Relaxed structures: IrCo3Si4

A uniaxial stress strained IrCo3Si4 along [0001]. Positive strain is tensile. Indices refer to the conventional cell of the ordered crystal (R3). On the cubic axes of the simpler crystal in which Co and Ir aren't told apart, [0001] is of the type <111>. The atoms and the rest of the lattice relaxed, so that the only stress is the imposed one.

IrCo3Si4 (R3), relaxed in rVV10 (our DFT code):
{"group": "R3", "cell": {"a": 6.428, "c": 7.903}, "sites": [["Co", "9b", 0.1023, 0.6963, 0.0503], ["Ir", "3a", 0, 0, 0.8577], ["Si", "3a", 0, 0, 0.1684], ["Si", "9b", 0.0319, 0.2625, 0.6077]]}

IrCo3Si4 (R3), -1% uniaxial strain along [0001], relaxed in PBE (VASP):
{"group": "R3", "cell": {"a": 6.423, "c": 7.784}, "sites": [["Co", "9b", 0.03, 0.7685, 0.6165], ["Ir", "3a", 0, 0, 0.1427], ["Si", "3a", 0, 0, 0.8313], ["Si", "9b", 0.1021, 0.4031, 0.0588]]}

IrCo3Si4 (R3), -1% uniaxial strain along [0001], relaxed in rVV10 (our DFT code):
{"group": "R3", "cell": {"a": 6.448, "c": 7.824}, "sites": [["Co", "9b", 0.0299, 0.7685, 0.6165], ["Ir", "3a", 0, 0, 0.1425], ["Si", "3a", 0, 0, 0.8309], ["Si", "9b", 0.1021, 0.4035, 0.0591]]}

IrCo3Si4 (R3), -1% uniaxial strain along [0001], relaxed in r2SCAN (our DFT code):
{"group": "R3", "cell": {"a": 6.359, "c": 7.716}, "sites": [["Co", "9b", 0.0306, 0.769, 0.6164], ["Ir", "3a", 0, 0, 0.143], ["Si", "3a", 0, 0, 0.8313], ["Si", "9b", 0.1017, 0.4034, 0.0589]]}

IrCo3Si4 (R3), +1% uniaxial strain along [0001], relaxed in PBE (VASP):
{"group": "R3", "cell": {"a": 6.384, "c": 7.941}, "sites": [["Co", "9b", 0.1027, 0.6962, 0.0503], ["Ir", "3a", 0, 0, 0.8577], ["Si", "3a", 0, 0, 0.1675], ["Si", "9b", 0.0324, 0.2626, 0.608]]}

IrCo3Si4 (R3), +1% uniaxial strain along [0001], relaxed in rVV10 (our DFT code):
{"group": "R3", "cell": {"a": 6.408, "c": 7.983}, "sites": [["Co", "9b", 0.1026, 0.6961, 0.0504], ["Ir", "3a", 0, 0, 0.8579], ["Si", "3a", 0, 0, 0.1679], ["Si", "9b", 0.032, 0.262, 0.6077]]}

IrCo3Si4 (R3), +1% uniaxial strain along [0001], relaxed in r2SCAN (our DFT code):
{"group": "R3", "cell": {"a": 6.32, "c": 7.871}, "sites": [["Co", "9b", 0.1032, 0.6968, 0.0505], ["Ir", "3a", 0, 0, 0.8573], ["Si", "3a", 0, 0, 0.1675], ["Si", "9b", 0.0317, 0.2621, 0.6079]]}

IrCo3Si4 (R3), +2% uniaxial strain along [0001], relaxed in PBE (VASP):
{"group": "R3", "cell": {"a": 6.364, "c": 8.02}, "sites": [["Co", "9b", 0.1031, 0.6962, 0.0504], ["Ir", "3a", 0, 0, 0.8577], ["Si", "3a", 0, 0, 0.1669], ["Si", "9b", 0.0325, 0.2622, 0.608]]}

IrCo3Si4 (R3), +2% uniaxial strain along [0001], relaxed in rVV10 (our DFT code):
{"group": "R3", "cell": {"a": 6.389, "c": 8.062}, "sites": [["Co", "9b", 0.103, 0.696, 0.0505], ["Ir", "3a", 0, 0, 0.858], ["Si", "3a", 0, 0, 0.1673], ["Si", "9b", 0.0321, 0.2615, 0.6077]]}

IrCo3Si4 (R3), +2% uniaxial strain along [0001], relaxed in r2SCAN (our DFT code):
{"group": "R3", "cell": {"a": 6.301, "c": 7.949}, "sites": [["Co", "9b", 0.1037, 0.6967, 0.0507], ["Ir", "3a", 0, 0, 0.8574], ["Si", "3a", 0, 0, 0.1669], ["Si", "9b", 0.0318, 0.2616, 0.6079]]}

IrCo3Si4 (R3), +2% uniaxial strain along [0001], other dimensions held, relaxed in PBE (VASP):
{"group": "R3", "cell": {"a": 6.403, "c": 8.02}, "sites": [["Co", "9b", 0.1025, 0.695, 0.0501], ["Ir", "3a", 0, 0, 0.8585], ["Si", "3a", 0, 0, 0.1674], ["Si", "9b", 0.0329, 0.2624, 0.6079]]}

IrCo3Si4 (R3), +2% uniaxial strain along [0001], other dimensions held, relaxed in rVV10 (our DFT code):
{"group": "R3", "cell": {"a": 6.427, "c": 8.062}, "sites": [["Co", "9b", 0.1024, 0.6949, 0.0502], ["Ir", "3a", 0, 0, 0.8587], ["Si", "3a", 0, 0, 0.1678], ["Si", "9b", 0.0325, 0.2617, 0.6076]]}

IrCo3Si4 (R3), +2% uniaxial strain along [0001], other dimensions held, relaxed in r2SCAN (our DFT code):
{"group": "R3", "cell": {"a": 6.339, "c": 7.949}, "sites": [["Co", "9b", 0.1031, 0.6958, 0.0504], ["Ir", "3a", 0, 0, 0.8579], ["Si", "3a", 0, 0, 0.1674], ["Si", "9b", 0.0322, 0.2619, 0.6078]]}
